Relaxed structures: NaBa2AgBr6

In NaBa2AgBr6, every Na atom was replaced by Li, K or Rb. Each began in the structure of NaBa2AgBr6, and the atoms and the lattice relaxed within its symmetry.

NaBa2AgBr6 (R3), relaxed in r2SCAN+SOC (our DFT code):
{"group": "R3", "cell": {"a": 7.785, "c": 19.912}, "sites": [["Ag", "3a", 0, 0, 0.503], ["Ba", "3a", 0, 0, 0.2125], ["Ba", "3a", 0, 0, 0.7116], ["Br", "9b", 0.0088, 0.3967, 0.7629], ["Br", "9b", 0.0138, 0.6147, 0.2617], ["Na", "3a", 0, 0, 0.0027]]}

LiBa2AgBr6 (R3), relaxed in PBEsol (our DFT code):
{"group": "R3", "cell": {"a": 7.558, "c": 18.489}, "sites": [["Ag", "3a", 0, 0, 0.4974], ["Ba", "3a", 0, 0, 0.2806], ["Ba", "3a", 0, 0, 0.7775], ["Br", "9b", 0.0025, 0.5912, 0.7395], ["Br", "9b", 0.0829, 0.3481, 0.5752], ["Li", "3a", 0, 0, 0.9966]]}

LiBa2AgBr6 (R3), relaxed in r2SCAN+SOC (our DFT code):
{"group": "R3", "cell": {"a": 7.681, "c": 18.835}, "sites": [["Ag", "3a", 0, 0, 0.5021], ["Ba", "3a", 0, 0, 0.2222], ["Ba", "3a", 0, 0, 0.7197], ["Br", "9b", 0.0153, 0.4149, 0.7583], ["Br", "9b", 0.0764, 0.7405, 0.5942], ["Li", "3a", 0, 0, 0.0023]]}

LiBa2AgBr6 (R3), relaxed in vdW-DF (SIESTA):
{"group": "R3", "cell": {"a": 7.915, "c": 19.031}, "sites": [["Ag", "3a", 0, 0, 0.5009], ["Ba", "3a", 0, 0, 0.2786], ["Ba", "3a", 0, 0, 0.7751], ["Br", "9b", 0.0027, 0.5976, 0.739], ["Br", "9b", 0.0792, 0.354, 0.5753], ["Li", "3a", 0, 0, 0.9987]]}

KBa2AgBr6 (R3), relaxed in PBEsol (our DFT code):
{"group": "R3", "cell": {"a": 7.857, "c": 20.582}, "sites": [["Ag", "3a", 0, 0, 0.5038], ["Ba", "3a", 0, 0, 0.2027], ["Ba", "3a", 0, 0, 0.708], ["Br", "9b", 0.0096, 0.7227, 0.5955], ["Br", "9b", 0.0418, 0.335, 0.1018], ["K", "3a", 0, 0, 0.9974]]}

KBa2AgBr6 (R3), relaxed in r2SCAN+SOC (our DFT code):
{"group": "R3", "cell": {"a": 7.967, "c": 20.944}, "sites": [["Ag", "3a", 0, 0, 0.4962], ["Ba", "3a", 0, 0, 0.2928], ["Ba", "3a", 0, 0, 0.7974], ["Br", "9b", 0.0397, 0.3337, 0.5651], ["Br", "9b", 0.0539, 0.6774, 0.0709], ["K", "3a", 0, 0, 0.0018]]}

RbBa2AgBr6 (R3), relaxed in PBEsol (our DFT code):
{"group": "R3", "cell": {"a": 7.939, "c": 20.921}, "sites": [["Ag", "3a", 0, 0, 0.5049], ["Ba", "3a", 0, 0, 0.1979], ["Ba", "3a", 0, 0, 0.7078], ["Br", "9b", 0.0372, 0.3398, 0.1036], ["Br", "9b", 0.0641, 0.6814, 0.2633], ["Rb", "3a", 0, 0, 0.9925]]}

RbBa2AgBr6 (R3), relaxed in r2SCAN+SOC (our DFT code):
{"group": "R3", "cell": {"a": 8.058, "c": 21.286}, "sites": [["Ag", "3a", 0, 0, 0.5049], ["Ba", "3a", 0, 0, 0.1977], ["Ba", "3a", 0, 0, 0.7069], ["Br", "9b", 0.0338, 0.3373, 0.1035], ["Br", "9b", 0.0616, 0.6813, 0.2636], ["Rb", "3a", 0, 0, 0.993]]}
